Relaxed structures: TiSi

A uniaxial stress strained TiSi along [001]. Positive strain is tensile. The atoms and the rest of the lattice relaxed, so that the only stress is the imposed one.

TiSi (Cmmm), -0.8% uniaxial strain along [001], relaxed in PBEsol (VASP):
{"group": "Cmmm", "cell": {"a": 3.625, "b": 4.141, "c": 3.755}, "sites": [["Si", "2d", 0, 0, 0.5], ["Ti", "2b", 0, 0.5, 0]]}

TiSi (Cmmm), +0.8% uniaxial strain along [001], relaxed in PBEsol (VASP):
{"group": "Cmmm", "cell": {"a": 3.604, "b": 4.114, "c": 3.815}, "sites": [["Si", "2d", 0, 0, 0.5], ["Ti", "2b", 0, 0.5, 0]]}

TiSi (Cmmm), +1.6% uniaxial strain along [001], relaxed in PBEsol (VASP):
{"group": "Cmmm", "cell": {"a": 3.592, "b": 4.105, "c": 3.845}, "sites": [["Si", "2d", 0, 0, 0.5], ["Ti", "2b", 0, 0.5, 0]]}

TiSi (Cmmm), +1.6% uniaxial strain along [001], other dimensions held, relaxed in PBEsol (VASP):
{"group": "Cmmm", "cell": {"a": 3.615, "b": 4.126, "c": 3.845}, "sites": [["Si", "2d", 0, 0, 0.5], ["Ti", "2b", 0, 0.5, 0]]}
